Relaxed structures: Pt4CuSe8

In Pt4CuSe8, one Se atom in 16 (3-fold site) was replaced by P or S. All runs used one cell of 26 atoms, in which the atoms and the lattice relaxed.

Pt4CuSe8 (R-3m), relaxed in HSE06:
{"group": "R-3m", "cell": {"a": 7.39, "c": 18.41}, "sites": [["Cu", "3a", 0, 0, 0], ["Pt", "3b", 0, 0, 0.5], ["Pt", "9d", 0, 0.5, 0.5], ["Se", "6c", 0, 0, 0.2377], ["Se", "18h", 0.0105, 0.5052, 0.7609]]}

Pt4CuSe8 (R-3m), relaxed in HSE03:
{"group": "R-3m", "cell": {"a": 7.399, "c": 18.396}, "sites": [["Cu", "3a", 0, 0, 0], ["Pt", "3b", 0, 0, 0.5], ["Pt", "9d", 0, 0.5, 0.5], ["Se", "6c", 0, 0, 0.2378], ["Se", "18h", 0.0105, 0.5053, 0.7608]]}

P substituting for Se (3-fold site) in Pt4CuSe8 (R-3m), 1 in 16, relaxed in r2SCAN:
{"group": "R3m", "cell": {"a": 7.404, "c": 35.67}, "sites": [["Cu", "3a", 0, 0, 0.5002], ["Cu", "3a", 0, 0, 0.9995], ["P", "3a", 0, 0, 0.883], ["Pt", "3a", 0, 0, 0.2496], ["Pt", "3a", 0, 0, 0.7498], ["Pt", "9b", 0.0003, 0.5001, 0.7502], ["Pt", "9b", 0.1689, 0.3378, 0.5824], ["Se", "3a", 0, 0, 0.1209], ["Se", "3a", 0, 0, 0.3795], ["Se", "3a", 0, 0, 0.6236], ["Se", "9b", 0.0086, 0.5043, 0.1214], ["Se", "9b", 0.0127, 0.5064, 0.6198], ["Se", "9b", 0.1711, 0.3421, 0.212], ["Se", "9b", 0.172, 0.344, 0.7122]]}

P substituting for Se (3-fold site) in Pt4CuSe8 (R-3m), 1 in 16, relaxed in PBEsol:
{"group": "R3m", "cell": {"a": 7.395, "c": 34.576}, "sites": [["Cu", "3a", 0, 0, 0.5001], ["Cu", "3a", 0, 0, 0.9996], ["P", "3a", 0, 0, 0.8824], ["Pt", "3a", 0, 0, 0.2495], ["Pt", "3a", 0, 0, 0.7498], ["Pt", "9b", 0.0004, 0.5002, 0.7508], ["Pt", "9b", 0.1686, 0.3371, 0.5817], ["Se", "3a", 0, 0, 0.1222], ["Se", "3a", 0, 0, 0.3795], ["Se", "3a", 0, 0, 0.6234], ["Se", "9b", 0.0063, 0.5032, 0.1225], ["Se", "9b", 0.0134, 0.5067, 0.6201], ["Se", "9b", 0.1703, 0.3407, 0.2108], ["Se", "9b", 0.1724, 0.3448, 0.7119]]}

P substituting for Se (3-fold site) in Pt4CuSe8 (R-3m), 1 in 16, relaxed in HSE06:
{"group": "R3m", "cell": {"a": 7.377, "c": 36.631}, "sites": [["Cu", "3a", 0, 0, 0.5003], ["Cu", "3a", 0, 0, 0.9994], ["P", "3a", 0, 0, 0.8836], ["Pt", "3a", 0, 0, 0.2497], ["Pt", "3a", 0, 0, 0.7499], ["Pt", "9b", 0.0002, 0.5001, 0.7502], ["Pt", "9b", 0.1685, 0.3371, 0.5826], ["Se", "3a", 0, 0, 0.1194], ["Se", "3a", 0, 0, 0.381], ["Se", "3a", 0, 0, 0.6222], ["Se", "9b", 0.0085, 0.5042, 0.1198], ["Se", "9b", 0.0123, 0.5061, 0.6182], ["Se", "9b", 0.1702, 0.3405, 0.2137], ["Se", "9b", 0.1718, 0.3435, 0.7137]]}

P substituting for Se (3-fold site) in Pt4CuSe8 (R-3m), 1 in 16, relaxed in HSE03:
{"group": "R3m", "cell": {"a": 7.388, "c": 36.595}, "sites": [["Cu", "3a", 0, 0, 0.0007], ["Cu", "3a", 0, 0, 0.4997], ["P", "3a", 0, 0, 0.1163], ["Pt", "3a", 0, 0, 0.2501], ["Pt", "3a", 0, 0, 0.7503], ["Pt", "9b", 0.0038, 0.5019, 0.7508], ["Pt", "9b", 0.1668, 0.3335, 0.5832], ["Se", "3a", 0, 0, 0.3778], ["Se", "3a", 0, 0, 0.6191], ["Se", "3a", 0, 0, 0.8806], ["Se", "9b", 0.0076, 0.5038, 0.1197], ["Se", "9b", 0.0101, 0.5051, 0.6197], ["Se", "9b", 0.1709, 0.3418, 0.2135], ["Se", "9b", 0.1728, 0.3457, 0.7151]]}

S substituting for Se (3-fold site) in Pt4CuSe8 (R-3m), 1 in 16, relaxed in r2SCAN:
{"group": "R3m", "cell": {"a": 7.391, "c": 35.911}, "sites": [["Cu", "3a", 0, 0, 0.0001], ["Cu", "3a", 0, 0, 0.5], ["Pt", "3a", 0, 0, 0.2499], ["Pt", "3a", 0, 0, 0.7501], ["Pt", "9b", 0.1667, 0.3334, 0.0834], ["Pt", "9b", 0.1685, 0.3369, 0.5829], ["S", "3a", 0, 0, 0.8832], ["Se", "3a", 0, 0, 0.1205], ["Se", "3a", 0, 0, 0.3796], ["Se", "3a", 0, 0, 0.6186], ["Se", "9b", 0.0103, 0.5051, 0.6212], ["Se", "9b", 0.0105, 0.5053, 0.1212], ["Se", "9b", 0.1713, 0.3427, 0.2118], ["Se", "9b", 0.1719, 0.3439, 0.7122]]}

S substituting for Se (3-fold site) in Pt4CuSe8 (R-3m), 1 in 16, relaxed in PBEsol:
{"group": "R3m", "cell": {"a": 7.373, "c": 35.031}, "sites": [["Cu", "3a", 0, 0, 0.4999], ["Cu", "3a", 0, 0, 0], ["Pt", "3a", 0, 0, 0.2499], ["Pt", "3a", 0, 0, 0.75], ["Pt", "9b", 0.0001, 0.5001, 0.25], ["Pt", "9b", 0.0038, 0.5019, 0.7504], ["S", "3a", 0, 0, 0.1169], ["Se", "3a", 0, 0, 0.381], ["Se", "3a", 0, 0, 0.6211], ["Se", "3a", 0, 0, 0.879], ["Se", "9b", 0.009, 0.5045, 0.122], ["Se", "9b", 0.01, 0.505, 0.6216], ["Se", "9b", 0.1715, 0.343, 0.7116], ["Se", "9b", 0.1718, 0.3437, 0.2117]]}

S substituting for Se (3-fold site) in Pt4CuSe8 (R-3m), 1 in 16, relaxed in HSE06:
{"group": "R3m", "cell": {"a": 7.365, "c": 36.932}, "sites": [["Cu", "3a", 0, 0, 0.5], ["Cu", "3a", 0, 0, 0.9999], ["Pt", "3a", 0, 0, 0.2499], ["Pt", "3a", 0, 0, 0.7501], ["Pt", "9b", 0.0001, 0.5, 0.25], ["Pt", "9b", 0.0036, 0.5018, 0.7504], ["S", "3a", 0, 0, 0.1153], ["Se", "3a", 0, 0, 0.3829], ["Se", "3a", 0, 0, 0.6189], ["Se", "3a", 0, 0, 0.881], ["Se", "9b", 0.0092, 0.5046, 0.1199], ["Se", "9b", 0.0103, 0.5051, 0.6196], ["Se", "9b", 0.1717, 0.3433, 0.7137], ["Se", "9b", 0.1719, 0.3437, 0.2137]]}

S substituting for Se (3-fold site) in Pt4CuSe8 (R-3m), 1 in 16, relaxed in HSE03:
{"group": "R3m", "cell": {"a": 7.374, "c": 36.906}, "sites": [["Cu", "3a", 0, 0, 0.5], ["Cu", "3a", 0, 0, 0.9999], ["Pt", "3a", 0, 0, 0.2499], ["Pt", "3a", 0, 0, 0.7501], ["Pt", "9b", 0.0001, 0.5, 0.25], ["Pt", "9b", 0.0036, 0.5018, 0.7504], ["S", "3a", 0, 0, 0.1153], ["Se", "3a", 0, 0, 0.3829], ["Se", "3a", 0, 0, 0.619], ["Se", "3a", 0, 0, 0.881], ["Se", "9b", 0.0093, 0.5046, 0.12], ["Se", "9b", 0.0103, 0.5052, 0.6197], ["Se", "9b", 0.1717, 0.3433, 0.7136], ["Se", "9b", 0.1719, 0.3438, 0.2136]]}
